Computed properties of ZrTi2TaVN5 (Imm2)

This crystal was modelled from ZrTi2V2N5 (Immm; itself made from TiN by substitution) by replacing 50% of the V by Ta in an ordered pattern.

The geometry is from PBE (VASP, 520 eV cutoff) under symmetry constraints. Single-point runs followed with SCAN (VASP). Values from the machine-learned potential PET-OMat-S follow a separate relaxation.

Computing times, on virtual CPUs of a shared server
Method | k-points | One run
PBE (VASP) | 10×10×10 | 5 min on 12 CPUs
SCAN (VASP) | 10×10×10 | 13 min on 16 CPUs
PET-OMat-S | n/a | under 1 s on 1 CPU
One run is the wall time to compute the 10-atom cell from scratch, at fixed geometry with those k-points, plus any analysis of its bands, orbitals and charges, which differs between methods.

The density of states is a broadened average over interpolated bands, and can be 20% or more from the value at the Fermi level itself. The spins were started parallel, and another order may lie lower.

The crystal is orthorhombic, Imm2 (No. 44), with a = 3.075 Å, b = 4.359 Å, c = 15.336 Å. Its sites are N 2b (1/2, 0, 0.2991), 2b (0, 1/2, 0.1973), 2b (1/2, 0, 0.1073), 2b (0, 1/2, 0.0008), 2b (0, 1/2, 0.3954); Ti 2a (0, 0, 0.6038), 2a (0, 0, 0.3987); Ta 2a (0, 0, 0.7960); V 2a (0, 0, 0.1997); Zr 2a (0, 0, 0.0018).

Property | PBE | PET-OMat-S | SCAN
Formation energy (eV/atom) | −1.403 | −1.449 | n/a
Spin moment per atom (μB) | 0.10 | n/a | 0.20
Volume per atom (Å³) | 10.28 | 10.27 | n/a
Density of states within 0.4 eV of E_F (states/eV per atom) | 0.51 | n/a | 0.43

It has no band gap in PBE, and the states at the Fermi level are mainly V d and Ti d.

At 0 K, PET-OMat-S finds it unstable, with imaginary vibration at the zone centre (down to 117i cm⁻¹).